Computed properties of In5P2As3 (Cm)

This crystal was modelled from Ga5P2As3 (Cm; itself made from GaAs by substitution) by replacing Ga by In.

How was it computed?
We optimised the atoms and lattice with plane-wave PBEsol in VASP, keeping the symmetry. We then ran r2SCAN+D3(BJ) (VASP) on the result. For comparison we relaxed it with the machine-learned potential PET-OMat-S.

Computing times, on virtual CPUs of a shared server
Method | k-points | One run
PBEsol (VASP) | 7×7×7 | 3 min on 6 CPUs
r2SCAN+D3(BJ) (VASP) | 7×7×7 | 8 min on 8 CPUs
PET-OMat-S | n/a | under 1 s on 1 CPU
One run is the wall time to compute the 10-atom cell from scratch, at fixed geometry with those k-points, plus any analysis of its bands, orbitals and charges, which differs between methods.

The formation energy's elemental references include orthorhombic P.

Where are the atoms?
The crystal is monoclinic (Cm). Its primitive cell in fractional coordinates:
a, b, c = 4.247, 7.353, 9.495 Å; α, β, γ = 75.06°, 102.92°, 106.79°
P 0.3992 0.9496 0.8487
P 0.6023 0.5522 0.6524
In 0.9944 0.9957 0.9932
In 0.6001 0.7945 0.4058
In 0.201 0.6087 0.7934
In 0.7976 0.3957 0.1996
In 0.4067 0.2052 0.6082
As 0.8024 0.1496 0.4553
As 0.9995 0.7493 0.2496
As 0.1967 0.3496 0.0439

What is known of its stability?
At 0 K, PET-OMat-S finds no imaginary vibration in a supercell of 80 atoms.

What does the calculation predict?
Band gap (eV): PBEsol gives 0.00, r2SCAN+D3(BJ) gives 0.48
Formation energy (eV/atom): PBEsol gives −0.195, PET-OMat-S gives −0.229
Volume per atom (Å³): PBEsol gives 27.07, PET-OMat-S gives 28.33
Bulk modulus (GPa): PET-OMat-S gives 52

It has no band gap in PBEsol.

What has been measured?
The measured band gap is 0.794 eV at 77 K (Liu et al., 2014; on samples of about this composition whose sites are disordered), while PBEsol gives 0.00 eV.